Computed properties of HfZr2Ti2N5 (I4/mmm)

The starting structure is that of TiN (Fm-3m), with 1/5 of the Ti replaced by Hf and 2/5 of the Ti replaced by Zr in one ordered arrangement.

Quantum ESPRESSO relaxed the cell in PBE, with GBRV 1.5 ultrasoft PBE pseudopotentials, cutoffs of 45 Ry for the orbitals and 360 Ry for the density, and Gaussian smearing of 0.1 eV. A copy was also relaxed with the machine-learned potential PET-MAD-S 1.6.

Computing times, on virtual CPUs of a shared server
Method | k-points | One run
PBE (Quantum ESPRESSO) | 10×10×10 | 2.7 min on 8 CPUs
PET-MAD-S 1.6 | n/a | under 1 s on 1 CPU
One run is the wall time to compute the 10-atom cell from scratch, at fixed geometry with those k-points, plus any analysis of its bands, orbitals and charges, which differs between methods.

The density of states is a broadened average over interpolated bands, and can be 20% or more from the value at the Fermi level itself.

The crystal is tetragonal (I4/mmm). Its primitive cell in fractional coordinates:
a, b, c = 3.158, 3.158, 11.419 Å; α, β, γ = 97.95°, 82.05°, 90°
N 0.6981 0.3019 0.6038
N 0.3019 0.6981 0.3962
N 0.9021 0.0979 0.1957
N 0.5 0.5 0
N 0.0979 0.9021 0.8043
Ti 0.5999 0.4001 0.8003
Ti 0.4001 0.5999 0.1997
Zr 0.1962 0.8038 0.6075
Zr 0.8038 0.1962 0.3925
Hf 0 0 0

Property | Method and value
Formation energy (eV/atom) | PBE gives −1.703, PET-MAD-S 1.6 gives −1.928
Volume per atom (Å³) | PBE gives 11.17, PET-MAD-S 1.6 gives 11.15
Bulk modulus (GPa) | PET-MAD-S 1.6 gives 225
Density of states at E_F (states/eV per atom) | PBE gives 0.41

It has no band gap in PBE.

At 0 K, PET-MAD-S 1.6 finds no imaginary vibration in a supercell of 40 atoms.